Ag2CdHfS2Te2 (Fmm2)

This crystal was derived from Ag2CdSnS2Te2 (Fmm2) by replacing Sn by Ti, then replacing Ti by Hf.

Method
Our DFT code relaxed the cell in r2SCAN, with our DFT code's soft PAW datasets, plane waves to 500 eV, Gaussian smearing of 0.1 eV. A copy was also relaxed with the hybrid HSE06 (our DFT code) and PBEsol (our DFT code).

Computing times, on virtual CPUs of a shared AMD EPYC server
Method | k-points | One run
r2SCAN (our DFT code) | 7×7×7 | 4.5 min on 1 CPU
r2SCAN (VASP) | 7×7×7 | not given
PBEsol (our DFT code) | 7×7×7 | 2.5 min on 1 CPU
r2SCAN+rVV10 (VASP) | 7×7×7 | not given
HSE06 (our DFT code) | 7×7×7 | 83 s on 12 CPUs
HISS (our DFT code) | 7×7×7 | 2.2 min on 12 CPUs
One run is the wall time to compute the 8-atom cell from scratch, at fixed geometry with those k-points, plus any analysis of its bands, orbitals and charges, which differs between methods.

Spin-orbit coupling is left out of the properties listed below, though the crystal holds Te. The formation energy's elemental references include the S8 molecule.

Structure
The crystal is orthorhombic (Fmm2). Its primitive cell in POSCAR format:
Ag2CdHfS2Te2
1.0
0 4.4326 6.0758
4.2615 0 6.0758
4.2615 4.4326 0
S Ag Cd Hf Te
2 2 1 1 2
Direct
0.6362 0.1531 0.3638
0.1531 0.6362 0.8469
0.4974 0.4974 0.0026
0.9974 0.9974 0.5026
0.7785 0.7785 0.2215
0.2919 0.2919 0.7081
0.3862 0.9111 0.0889
0.9111 0.3862 0.6138

Stability
At 0 K, r2SCAN finds no imaginary vibration at the zone centre.

Properties
Property | Method and value
Band gap (eV) | r2SCAN gives 0.88, HSE06 gives 1.37, PBEsol gives 0.52
Formation energy (eV/atom) | r2SCAN gives −0.635, HSE06 gives −0.645, PBEsol gives −0.461
Volume per atom (Å³) | r2SCAN gives 28.69, HSE06 gives 29.08, PBEsol gives 27.48
Harmonic-mean hole mass (m_e) | r2SCAN gives 0.59, HSE06 gives 0.57
Highest TO phonon at Γ (cm⁻¹) | r2SCAN gives 341, HSE06 gives 343, PBEsol gives 339

In r2SCAN the gap is indirect; the conduction edge is mainly Hf d and Cd s.